Relaxed structures: TaNbRu5Co

One point defect at a time was put into TaNbRu5Co: Ru vacancy (next to 4 Nb and 8 Ru); Nb-on-Ta antisite. The perfect cell has 32 atoms. Its lattice was held, and the atoms relaxed.

TaNbRu5Co (P4/mmm), relaxed in r2SCAN:
{"group": "P4/mmm", "cell": {"a": 3.843, "c": 7.623}, "sites": [["Co", "1b", 0, 0, 0.5], ["Nb", "1c", 0.5, 0.5, 0], ["Ru", "1a", 0, 0, 0], ["Ru", "4i", 0, 0.5, 0.2566], ["Ta", "1d", 0.5, 0.5, 0.5]]}

TaNbRu5Co (P4/mmm), relaxed in r2SCAN+rVV10+SOC:
{"group": "P4/mmm", "cell": {"a": 3.834, "c": 7.598}, "sites": [["Co", "1b", 0, 0, 0.5], ["Nb", "1c", 0.5, 0.5, 0], ["Ru", "1a", 0, 0, 0], ["Ru", "4i", 0, 0.5, 0.2567], ["Ta", "1d", 0.5, 0.5, 0.5]]}

A neutral Ru vacancy (next to 4 Nb and 8 Ru) in TaNbRu5Co (P4/mmm), 32-atom cell, relaxed in r2SCAN:
{"group": "I4/mmm", "cell": {"a": 7.686, "c": 15.246}, "sites": [["Co", "4d", 0, 0.5, 0.25], ["Co", "4e", 0, 0, 0.2526], ["Nb", "8h", 0.2472, 0.2472, 0], ["Ru", "2b", 0, 0, 0.5], ["Ru", "4c", 0, 0.5, 0], ["Ru", "16n", 0, 0.2449, 0.1293], ["Ru", "16n", 0, 0.2507, 0.3733], ["Ta", "8f", 0.25, 0.25, 0.25]]}

A neutral Ru vacancy (next to 4 Nb and 8 Ru) in TaNbRu5Co (P4/mmm), 32-atom cell, relaxed in PBEsol:
{"group": "I4/mmm", "cell": {"a": 7.645, "c": 15.188}, "sites": [["Co", "4d", 0, 0.5, 0.25], ["Co", "4e", 0, 0, 0.2526], ["Nb", "8h", 0.246, 0.246, 0], ["Ru", "2b", 0, 0, 0.5], ["Ru", "4c", 0, 0.5, 0], ["Ru", "16n", 0, 0.2453, 0.1291], ["Ru", "16n", 0, 0.2504, 0.3738], ["Ta", "8f", 0.25, 0.25, 0.25]]}

A neutral Ru vacancy (next to 4 Nb and 8 Ru) in TaNbRu5Co (P4/mmm), 32-atom cell, relaxed in r2SCAN+rVV10+SOC:
{"group": "I4/mmm", "cell": {"a": 7.668, "c": 15.195}, "sites": [["Co", "4d", 0, 0.5, 0.25], ["Co", "4e", 0, 0, 0.2528], ["Nb", "8h", 0.2467, 0.2467, 0], ["Ru", "2b", 0, 0, 0.5], ["Ru", "4c", 0, 0.5, 0], ["Ru", "16n", 0, 0.2447, 0.1293], ["Ru", "16n", 0, 0.2508, 0.3733], ["Ta", "8f", 0.25, 0.25, 0.25]]}

A neutral Nb-on-Ta antisite in TaNbRu5Co (P4/mmm), 32-atom cell, relaxed in r2SCAN:
{"group": "I4/mmm", "cell": {"a": 7.686, "c": 15.246}, "sites": [["Co", "8h", 0.2496, 0.2496, 0], ["Nb", "2b", 0, 0, 0.5], ["Nb", "4d", 0, 0.5, 0.25], ["Nb", "4e", 0, 0, 0.2499], ["Ru", "8f", 0.25, 0.25, 0.25], ["Ru", "16n", 0, 0.25, 0.3782], ["Ru", "16n", 0, 0.2502, 0.1217], ["Ta", "2a", 0, 0, 0], ["Ta", "4c", 0, 0.5, 0]]}

A neutral Nb-on-Ta antisite in TaNbRu5Co (P4/mmm), 32-atom cell, relaxed in PBEsol:
{"group": "I4/mmm", "cell": {"a": 7.645, "c": 15.188}, "sites": [["Co", "8h", 0.2497, 0.2497, 0], ["Nb", "2b", 0, 0, 0.5], ["Nb", "4d", 0, 0.5, 0.25], ["Nb", "4e", 0, 0, 0.25], ["Ru", "8f", 0.25, 0.25, 0.25], ["Ru", "16n", 0, 0.2499, 0.3779], ["Ru", "16n", 0, 0.2501, 0.1221], ["Ta", "2a", 0, 0, 0], ["Ta", "4c", 0, 0.5, 0]]}

A neutral Nb-on-Ta antisite in TaNbRu5Co (P4/mmm), 32-atom cell, relaxed in r2SCAN+rVV10+SOC:
{"group": "I4/mmm", "cell": {"a": 7.668, "c": 15.195}, "sites": [["Co", "8h", 0.2495, 0.2495, 0], ["Nb", "2b", 0, 0, 0.5], ["Nb", "4d", 0, 0.5, 0.25], ["Nb", "4e", 0, 0, 0.25], ["Ru", "8f", 0.25, 0.25, 0.25], ["Ru", "16n", 0, 0.2501, 0.3783], ["Ru", "16n", 0, 0.2502, 0.1217], ["Ta", "2a", 0, 0, 0], ["Ta", "4c", 0, 0.5, 0]]}
